Relaxed structures: Na2Ti6O13

One point defect at a time was put into Na2Ti6O13: O vacancy (site 1 of 7); O vacancy (site 2 of 7); Ti-on-Na antisite. The perfect cell has 42 atoms. Its lattice was held, and the atoms relaxed.

Na2Ti6O13 (C2/m), relaxed in r2SCAN:
{"group": "C2/m", "cell": {"a": 15.101, "b": 3.726, "c": 9.203, "beta": 98.91}, "sites": [["Na", "4i", 0.0383, 0.5, 0.7331], ["O", "2a", 0, 0, 0], ["O", "4i", 0.0698, 0, 0.292], ["O", "4i", 0.1262, 0, 0.6144], ["O", "4i", 0.1442, 0.5, 0.1182], ["O", "4i", 0.1627, 0, 0.9129], ["O", "4i", 0.2025, 0.5, 0.4291], ["O", "4i", 0.2406, 0, 0.2464], ["Ti", "4i", 0.1147, 0, 0.0957], ["Ti", "4i", 0.1654, 0, 0.4356], ["Ti", "4i", 0.2271, 0, 0.7696]]}

Na2Ti6O13 (C2/m), relaxed in PBEsol:
{"group": "C2/m", "cell": {"a": 15.07, "b": 3.727, "c": 9.167, "beta": 98.97}, "sites": [["Na", "4i", 0.0383, 0.5, 0.7345], ["O", "2a", 0, 0, 0], ["O", "4i", 0.0698, 0, 0.2921], ["O", "4i", 0.1265, 0, 0.6147], ["O", "4i", 0.1439, 0.5, 0.1184], ["O", "4i", 0.1634, 0, 0.9138], ["O", "4i", 0.2024, 0.5, 0.4293], ["O", "4i", 0.2405, 0, 0.2471], ["Ti", "4i", 0.115, 0, 0.0964], ["Ti", "4i", 0.166, 0, 0.4357], ["Ti", "4i", 0.2276, 0, 0.7695]]}

Na2Ti6O13 (C2/m), relaxed in r2SCAN+D3(BJ)-ATM:
{"group": "C2/m", "cell": {"a": 15.035, "b": 3.72, "c": 9.187, "beta": 98.88}, "sites": [["Na", "4i", 0.0386, 0.5, 0.7331], ["O", "2a", 0, 0, 0], ["O", "4i", 0.0691, 0, 0.292], ["O", "4i", 0.1254, 0, 0.6144], ["O", "4i", 0.1442, 0.5, 0.1185], ["O", "4i", 0.1626, 0, 0.913], ["O", "4i", 0.2024, 0.5, 0.4292], ["O", "4i", 0.2408, 0, 0.247], ["Ti", "4i", 0.1148, 0, 0.096], ["Ti", "4i", 0.165, 0, 0.4357], ["Ti", "4i", 0.2269, 0, 0.7692]]}

A neutral O vacancy (site 1 of 7) in Na2Ti6O13 (C2/m), 42-atom cell, spin-polarized, relaxed in r2SCAN:
{"group": "P-1", "cell": {"a": 7.453, "b": 7.777, "c": 9.929, "alpha": 76.75, "beta": 67.96, "gamma": 76.14}, "sites": [["Na", "2i", 0.1078, 0.0733, 0.2677], ["Na", "2i", 0.4068, 0.9288, 0.7339], ["O", "1d", 0.5, 0, 0], ["O", "2i", 0.0027, 0.4873, 0.2449], ["O", "2i", 0.0941, 0.1569, 0.737], ["O", "2i", 0.1256, 0.7392, 0.892], ["O", "2i", 0.1391, 0.5868, 0.4259], ["O", "2i", 0.2306, 0.3359, 0.8984], ["O", "2i", 0.2364, 0.2343, 0.4079], ["O", "2i", 0.2597, 0.7618, 0.5978], ["O", "2i", 0.2887, 0.6775, 0.1118], ["O", "2i", 0.3571, 0.4106, 0.5773], ["O", "2i", 0.38, 0.286, 0.1137], ["O", "2i", 0.4011, 0.8492, 0.2806], ["O", "2i", 0.4993, 0.4887, 0.2618], ["Ti", "2i", 0.0204, 0.7109, 0.103], ["Ti", "2i", 0.1335, 0.3346, 0.5689], ["Ti", "2i", 0.2291, 0.5753, 0.7668], ["Ti", "2i", 0.2775, 0.4397, 0.2374], ["Ti", "2i", 0.3714, 0.6637, 0.4297], ["Ti", "2i", 0.4828, 0.2344, 0.9146]]}

A neutral O vacancy (site 1 of 7) in Na2Ti6O13 (C2/m), 42-atom cell, spin-polarized, relaxed in PBEsol:
{"group": "P-1", "cell": {"a": 7.453, "b": 7.762, "c": 9.896, "alpha": 76.67, "beta": 67.88, "gamma": 76.11}, "sites": [["Na", "2i", 0.104, 0.0738, 0.2673], ["Na", "2i", 0.4065, 0.9275, 0.7364], ["O", "1d", 0.5, 0, 0], ["O", "2i", 0.0034, 0.485, 0.2455], ["O", "2i", 0.0954, 0.1584, 0.7371], ["O", "2i", 0.1255, 0.7343, 0.8961], ["O", "2i", 0.138, 0.5881, 0.4277], ["O", "2i", 0.2298, 0.329, 0.898], ["O", "2i", 0.2393, 0.2361, 0.4053], ["O", "2i", 0.2629, 0.7605, 0.6005], ["O", "2i", 0.2811, 0.6853, 0.114], ["O", "2i", 0.357, 0.4108, 0.5773], ["O", "2i", 0.3842, 0.2939, 0.1077], ["O", "2i", 0.3983, 0.8533, 0.2828], ["O", "2i", 0.4982, 0.4988, 0.2585], ["Ti", "2i", 0.0193, 0.7063, 0.1063], ["Ti", "2i", 0.1348, 0.3367, 0.5666], ["Ti", "2i", 0.2296, 0.5713, 0.7685], ["Ti", "2i", 0.2781, 0.4428, 0.2362], ["Ti", "2i", 0.3715, 0.6648, 0.4307], ["Ti", "2i", 0.4856, 0.2343, 0.9112]]}

A neutral O vacancy (site 1 of 7) in Na2Ti6O13 (C2/m), 42-atom cell, spin-polarized, relaxed in r2SCAN+D3(BJ)-ATM:
{"group": "P-1", "cell": {"a": 7.44, "b": 7.744, "c": 9.911, "alpha": 76.76, "beta": 67.96, "gamma": 76.1}, "sites": [["Na", "2i", 0.1069, 0.0728, 0.2678], ["Na", "2i", 0.4067, 0.9289, 0.7336], ["O", "1d", 0.5, 0, 0], ["O", "2i", 0.0027, 0.4868, 0.2452], ["O", "2i", 0.0945, 0.1557, 0.7375], ["O", "2i", 0.125, 0.7416, 0.8916], ["O", "2i", 0.1389, 0.5872, 0.426], ["O", "2i", 0.2297, 0.3372, 0.8995], ["O", "2i", 0.2368, 0.2328, 0.4083], ["O", "2i", 0.2599, 0.7637, 0.5977], ["O", "2i", 0.2885, 0.6773, 0.1114], ["O", "2i", 0.357, 0.4107, 0.5775], ["O", "2i", 0.3806, 0.2848, 0.1143], ["O", "2i", 0.4012, 0.8502, 0.2804], ["O", "2i", 0.4994, 0.4887, 0.2616], ["Ti", "2i", 0.0203, 0.7113, 0.1026], ["Ti", "2i", 0.1336, 0.3339, 0.5692], ["Ti", "2i", 0.2286, 0.5762, 0.7668], ["Ti", "2i", 0.2774, 0.439, 0.2378], ["Ti", "2i", 0.3713, 0.6645, 0.4298], ["Ti", "2i", 0.4828, 0.2349, 0.9144]]}

A neutral O vacancy (site 2 of 7) in Na2Ti6O13 (C2/m), 42-atom cell, spin-polarized, relaxed in r2SCAN:
41
Lattice="0 -7.4528 0 7.5505 -1.8632 0.0024 -1.4275 -3.7264 9.0915" pbc="T T T"
O 7.524 -5.618 0.054
O 7.473 -9.295 0.317
Ti 1.721 -7.453 0.738
O 4.939 -5.586 0.827
O 4.856 -1.865 0.764
Ti 1.596 -3.727 0.879
O 1.936 -5.609 1.147
O 1.921 -1.846 1.149
Na 6.496 -7.242 2.009
Ti 3.75 -9.322 2.13
Ti 3.746 -5.583 2.131
Na 6.475 -3.93 2.071
O 3.224 -7.453 2.228
O 3.243 -3.726 2.271
O 0.57 -3.726 2.7
O 5.107 -9.336 3.491
O 5.078 -5.576 3.532
O 2.443 -9.318 3.923
O 2.421 -5.588 3.923
Ti 1.843 -3.721 3.932
Ti 2.029 -7.44 4.122
Ti 4.306 -9.338 5.138
O 3.748 -7.454 5.18
Ti 4.313 -5.571 5.189
O 3.7 -3.732 5.232
O 1.024 -7.457 5.627
O 1.05 -3.726 5.586
O 5.536 -9.33 6.425
Na -0.431 -5.601 6.533
O 5.545 -5.576 6.5
Na -0.406 -9.299 6.575
O 2.866 -9.313 6.856
O 2.875 -5.595 6.855
Ti 2.392 -3.731 6.936
Ti 2.369 -7.45 7.063
O 4.12 -11.189 8.048
O 4.158 -7.443 8.043
O 1.085 -11.181 8.203
Ti 4.525 -9.319 8.235
Ti 4.562 -5.583 8.309
O 1.194 -7.454 8.353

A neutral O vacancy (site 2 of 7) in Na2Ti6O13 (C2/m), 42-atom cell, spin-polarized, relaxed in PBEsol (doubtful):
41
Lattice="0 -7.4533 0 7.5351 -1.8633 -0.0007 -1.4282 -3.7267 9.0554" pbc="T T T"
O 7.505 -5.606 0.056
O 7.451 -9.308 0.317
Ti 1.721 -7.455 0.737
O 4.821 -1.847 0.742
O 4.907 -5.597 0.797
Ti 1.61 -3.727 0.879
O 1.89 -5.612 1.167
O 1.877 -1.842 1.17
Na 6.5 -7.256 1.989
Na 6.487 -3.925 2.02
Ti 3.718 -9.32 2.115
Ti 3.717 -5.585 2.116
O 3.184 -7.452 2.232
O 3.226 -3.727 2.25
O 0.567 -3.726 2.695
O 5.085 -9.331 3.468
O 5.051 -5.582 3.501
O 2.437 -9.316 3.918
O 2.414 -5.591 3.915
Ti 1.845 -3.723 3.917
Ti 2.077 -7.442 4.136
Ti 4.295 -9.348 5.113
O 3.745 -7.454 5.165
Ti 4.302 -5.562 5.165
O 3.698 -3.731 5.202
O 1.03 -7.46 5.604
O 1.053 -3.725 5.567
O 5.524 -9.33 6.4
Na -0.44 -5.593 6.515
O 5.538 -5.575 6.46
Na -0.414 -9.309 6.552
O 2.865 -9.313 6.83
O 2.872 -5.596 6.823
Ti 2.396 -3.732 6.908
Ti 2.38 -7.449 7.035
O 4.138 -11.186 7.992
O 4.164 -7.445 7.998
O 1.087 -11.178 8.169
Ti 4.51 -9.323 8.201
O 1.199 -7.453 8.333
Ti 4.542 -5.584 8.277

A neutral O vacancy (site 2 of 7) in Na2Ti6O13 (C2/m), 42-atom cell, spin-polarized, relaxed in r2SCAN+D3(BJ)-ATM:
41
Lattice="0 -7.4396 0 7.5175 -1.8599 0.0028 -1.4207 -3.7198 9.0763" pbc="T T T"
O 7.492 -5.613 0.052
O 7.431 -9.276 0.334
Ti 1.711 -7.44 0.743
O 4.918 -5.576 0.823
O 4.825 -1.862 0.754
Ti 1.59 -3.721 0.88
O 1.926 -5.599 1.15
O 1.906 -1.842 1.152
Na 6.472 -7.241 2.006
Ti 3.735 -9.305 2.128
Ti 3.734 -5.573 2.132
Na 6.45 -3.913 2.07
O 3.212 -7.439 2.229
O 3.233 -3.719 2.272
O 0.559 -3.721 2.695
O 5.1 -9.319 3.48
O 5.07 -5.566 3.527
O 2.432 -9.302 3.917
O 2.412 -5.578 3.919
Ti 1.83 -3.716 3.927
Ti 2.013 -7.428 4.111
Ti 4.296 -9.322 5.126
O 3.735 -7.441 5.17
Ti 4.301 -5.561 5.179
O 3.687 -3.724 5.221
O 1.008 -7.443 5.616
O 1.034 -3.72 5.577
O 5.522 -9.314 6.413
Na -0.425 -5.59 6.524
O 5.53 -5.565 6.493
Na -0.4 -9.282 6.57
O 2.851 -9.297 6.84
O 2.861 -5.585 6.839
Ti 2.376 -3.724 6.924
Ti 2.357 -7.437 7.046
O 4.101 -11.169 8.032
O 4.144 -7.429 8.025
O 1.07 -11.16 8.188
Ti 4.505 -9.302 8.219
O 1.187 -7.441 8.339
Ti 4.543 -5.573 8.293

A neutral Ti-on-Na antisite in Na2Ti6O13 (C2/m), 42-atom cell, spin-polarized, relaxed in r2SCAN:
42
Lattice="0 -7.4528 0 7.5505 -1.8632 0.0024 -1.4275 -3.7264 9.0915" pbc="T T T"
O 0 -3.591 0
O 7.513 -2.001 0.056
Ti 1.625 -7.433 0.815
O 4.976 -5.547 0.807
Ti 1.629 -3.739 0.812
O 4.886 -1.899 0.754
O 2.073 -5.584 1.011
O 1.88 -1.867 1.21
Na 6.708 -3.723 1.808
Ti 3.74 -9.291 2.082
Ti 3.786 -5.612 2.1
O 3.176 -7.445 2.22
O 3.289 -3.731 2.291
O 0.497 -4.023 2.749
O 0.468 -7.153 2.756
Ti 6.641 -7.453 3.028
O 5.136 -9.024 3.489
O 5.188 -5.897 3.515
O 2.393 -9.309 3.889
O 2.515 -5.595 3.91
Ti 1.872 -3.752 3.933
Ti 1.827 -7.426 3.969
Ti 4.264 -9.291 5.132
Ti 4.288 -5.617 5.144
O 3.759 -3.724 5.126
O 3.626 -7.456 5.224
O 1.006 -7.454 5.59
O 1.079 -3.724 5.58
O 5.5 -9.31 6.403
O 5.521 -5.597 6.437
Na -0.457 -9.305 6.454
O 2.882 -5.579 6.817
O 2.841 -9.326 6.852
Na -0.462 -5.617 6.876
Ti 2.36 -7.449 6.98
Ti 2.359 -3.732 6.99
O 4.138 -11.18 8.022
O 4.121 -7.453 7.995
Ti 4.528 -9.315 8.242
Ti 4.522 -5.589 8.236
O 1.142 -11.267 8.283
O 1.172 -7.358 8.292

A neutral Ti-on-Na antisite in Na2Ti6O13 (C2/m), 42-atom cell, spin-polarized, relaxed in PBEsol:
42
Lattice="0 -7.4533 0 7.5351 -1.8633 -0.0007 -1.4282 -3.7267 9.0554" pbc="T T T"
O 0.014 -3.599 -0.001
O 7.508 -1.999 0.063
O 4.869 -1.888 0.748
Ti 1.65 -7.437 0.785
O 4.967 -5.554 0.798
Ti 1.644 -3.74 0.801
O 2.063 -5.585 1.007
O 1.845 -1.873 1.24
Na 6.685 -3.73 1.721
Ti 3.717 -9.282 2.081
Ti 3.767 -5.62 2.093
O 3.135 -7.446 2.224
O 3.282 -3.73 2.29
O 0.403 -7.049 2.813
O 0.437 -4.121 2.787
Ti 6.602 -7.456 2.95
O 5.141 -8.941 3.484
O 5.196 -5.98 3.504
O 2.377 -9.307 3.877
O 2.518 -5.595 3.898
Ti 1.875 -3.756 3.91
Ti 1.821 -7.419 3.967
Ti 4.245 -9.286 5.105
Ti 4.279 -5.622 5.117
O 3.755 -3.722 5.091
O 3.601 -7.454 5.202
O 1.006 -7.466 5.588
O 1.086 -3.713 5.561
Na -0.476 -9.311 6.408
O 5.487 -9.311 6.369
O 5.515 -5.592 6.403
O 2.843 -9.324 6.822
Na -0.473 -5.619 6.832
O 2.885 -5.581 6.777
Ti 2.375 -3.734 6.943
Ti 2.373 -7.447 6.952
O 4.143 -11.179 7.974
O 4.127 -7.453 7.968
Ti 4.515 -9.319 8.2
Ti 4.509 -5.585 8.205
O 1.165 -11.285 8.255
O 1.195 -7.344 8.283

A neutral Ti-on-Na antisite in Na2Ti6O13 (C2/m), 42-atom cell, spin-polarized, relaxed in r2SCAN+D3(BJ)-ATM:
42
Lattice="0 -7.4396 0 7.5175 -1.8599 0.0028 -1.4207 -3.7198 9.0763" pbc="T T T"
O 0 -3.574 0.001
O 7.479 -2.007 0.055
Ti 1.614 -7.421 0.82
O 4.957 -5.533 0.804
Ti 1.62 -3.732 0.82
O 4.867 -1.901 0.752
O 2.063 -5.575 1.008
O 1.873 -1.863 1.218
Na 6.677 -3.719 1.808
Ti 3.728 -9.276 2.079
Ti 3.773 -5.601 2.098
O 3.168 -7.432 2.222
O 3.28 -3.724 2.292
O 0.463 -7.145 2.741
O 0.488 -4.013 2.741
Ti 6.615 -7.442 3.021
O 5.124 -9.009 3.483
O 5.172 -5.882 3.506
O 2.38 -9.293 3.884
O 2.5 -5.585 3.905
Ti 1.861 -3.744 3.929
Ti 1.817 -7.413 3.962
Ti 4.249 -9.275 5.123
Ti 4.273 -5.606 5.135
O 3.743 -3.717 5.12
O 3.613 -7.442 5.214
O 0.994 -7.441 5.578
O 1.061 -3.717 5.571
Na -0.456 -9.29 6.441
O 5.485 -9.297 6.393
O 5.506 -5.584 6.425
O 2.826 -9.309 6.836
O 2.868 -5.57 6.799
Na -0.459 -5.609 6.877
Ti 2.345 -7.436 6.968
Ti 2.345 -3.725 6.976
O 4.125 -11.16 8.003
O 4.1 -7.441 7.982
Ti 4.511 -9.297 8.225
Ti 4.504 -5.579 8.217
O 1.139 -11.249 8.272
O 1.165 -7.342 8.282
